Relaxed structures: ScGaN2

One point defect at a time was put into ScGaN2: N vacancy (next to 3 Ga and 3 Sc); Ga vacancy (site 1 of 2). The perfect cell has 32 atoms. Its lattice was held, and the atoms relaxed.

ScGaN2 (Imma), relaxed in r2SCAN (VASP):
{"group": "Imma", "cell": {"a": 6.237, "b": 8.729, "c": 6.184}, "sites": [["Ga", "4b", 0, 0, 0.5], ["Ga", "4c", 0.25, 0.25, 0.25], ["N", "4e", 0, 0.25, 0.4841], ["N", "4e", 0, 0.25, 0.9976], ["N", "8g", 0.25, 0.0048, 0.25], ["Sc", "4a", 0, 0, 0], ["Sc", "4d", 0.25, 0.25, 0.75]]}

A neutral N vacancy (next to 3 Ga and 3 Sc) in ScGaN2 (Imma), 32-atom cell, relaxed in r2SCAN (VASP):
31
Lattice="-3.0919 4.3727 3.0919 3.1186 4.4104 -3.1186 -6.1726 0 -6.1726" pbc="T T T"
N -4.59 4.358 -7.74
Ga -4.608 6.598 -7.727
Sc -3.06 4.458 -6.217
N -3.251 6.594 -6.063
Ga -4.39 2.192 -4.825
N -4.645 4.264 -4.683
N -1.537 4.368 -4.672
Sc -1.529 6.595 -4.652
N -4.599 0.126 -4.607
N -7.709 4.413 -4.624
Ga -4.657 6.595 -4.581
Ga -3.08 0.019 -3.076
N -3.006 2.128 -3.106
N -0.003 2.202 -3.097
Sc -6.167 4.316 -3.116
Sc -3.071 4.368 -3.1
Sc 0.027 4.412 -3.107
N -3.066 6.655 -2.991
N -1.577 0.012 -1.58
N -4.641 4.415 -1.571
Ga -1.491 6.593 -1.602
Ga -1.543 2.197 -1.523
N -1.519 4.369 -1.549
Ga -4.492 6.572 -1.449
N -0.025 6.509 -0.202
Sc -0.001 0.041 -0.006
N -3.086 2.184 -0.001
N -0.13 2.265 -0.002
Sc -3.076 4.367 -0.004
Ga 0.007 4.361 -0.039
Sc -1.529 6.571 1.443

A neutral N vacancy (next to 3 Ga and 3 Sc) in ScGaN2 (Imma), 32-atom cell, relaxed in PBEsol (VASP):
31
Lattice="-3.0795 4.355 3.0795 3.1091 4.3969 -3.1091 -6.1413 0 -6.1413" pbc="T T T"
N -4.555 4.335 -7.711
Ga -4.579 6.573 -7.69
Sc -3.038 4.448 -6.189
N -3.225 6.572 -6.035
Ga -4.38 2.188 -4.812
N -4.618 4.258 -4.658
N -4.578 0.126 -4.588
N -7.676 4.406 -4.593
N -1.531 4.367 -4.647
Ga -4.641 6.565 -4.555
Sc -1.515 6.572 -4.632
Ga -3.064 0.021 -3.065
N -2.987 2.12 -3.09
N 0.005 2.195 -3.084
Sc -6.136 4.294 -3.098
Sc -3.053 4.349 -3.086
Sc 0.032 4.398 -3.095
N -3.05 6.632 -2.979
N -1.565 0.013 -1.569
N -4.612 4.387 -1.569
Ga -1.485 6.568 -1.594
Ga -1.535 2.186 -1.515
N -1.51 4.354 -1.544
Ga -4.476 6.55 -1.449
N -0.018 6.487 -0.197
Sc 0.001 0.039 -0.006
N -3.071 2.175 0.001
N -0.12 2.259 0.004
Sc -3.062 4.349 -0.004
Ga 0.005 4.347 -0.038
Sc -1.523 6.548 1.431

A neutral Ga vacancy (site 1 of 2) in ScGaN2 (Imma), 32-atom cell, relaxed in r2SCAN (VASP):
31
Lattice="-3.0919 4.3727 3.0919 3.1186 4.4104 -3.1186 -6.1726 0 -6.1726" pbc="T T T"
Sc -3.068 4.42 -6.161
N -3.114 6.604 -6.171
N -5.988 6.536 -6.107
N -4.69 0.122 -4.672
N -4.666 4.14 -4.673
Ga -1.54 2.211 -4.634
N -7.714 4.396 -4.629
N -1.606 4.418 -4.572
Sc -1.527 6.602 -4.648
Ga -4.557 6.829 -4.581
Ga -4.509 2.126 -4.469
N -2.998 2.245 -3.081
N -0.102 2.208 -3.078
Sc -6.154 4.407 -3.064
Sc -3.086 4.397 -3.088
Sc -0.018 4.387 -3.113
Sc 3.106 4.416 -3.107
N -3.173 6.549 -3.095
N -6.07 6.586 -3.099
Ga -1.663 6.668 -1.707
Ga -1.615 1.965 -1.596
N -4.566 4.376 -1.605
Ga 1.56 6.602 -1.561
Sc 1.546 2.211 -1.548
N 1.542 4.398 -1.548
N -1.506 4.654 -1.503
N -1.482 8.672 -1.505
N -0.184 2.258 -0.07
N -3.058 2.189 -0.005
Sc -3.104 4.374 -0.016
Ga 0 4.397 -0.002

A neutral Ga vacancy (site 1 of 2) in ScGaN2 (Imma), 32-atom cell, relaxed in PBEsol (VASP):
31
Lattice="-3.0795 4.355 3.0795 3.1091 4.3969 -3.1091 -6.1413 0 -6.1413" pbc="T T T"
Sc -3.043 4.404 -6.137
N -5.974 6.51 -6.098
N -3.094 6.582 -6.147
N -4.667 0.111 -4.645
Ga -1.529 2.204 -4.614
N -4.639 4.156 -4.647
N -7.684 4.389 -4.595
N -1.594 4.416 -4.554
Sc -1.514 6.58 -4.629
Ga -4.533 6.778 -4.563
Ga -4.506 2.128 -4.465
N -2.986 2.237 -3.073
N -0.088 2.202 -3.066
Sc -3.069 4.381 -3.074
Sc -0.009 4.371 -3.11
Sc 3.096 4.402 -3.098
N -3.151 6.526 -3.075
N -6.05 6.561 -3.083
Sc -6.128 4.392 -3.038
Ga -1.632 6.635 -1.683
Ga -1.605 1.985 -1.585
N -4.544 4.347 -1.595
N 1.546 4.374 -1.553
Ga 1.556 6.58 -1.558
Sc 1.542 2.204 -1.543
N -1.499 4.607 -1.501
N -1.47 8.651 -1.503
N -0.163 2.252 -0.051
N -3.044 2.18 -0.001
Sc -3.095 4.359 -0.012
Ga 0.002 4.381 -0.004
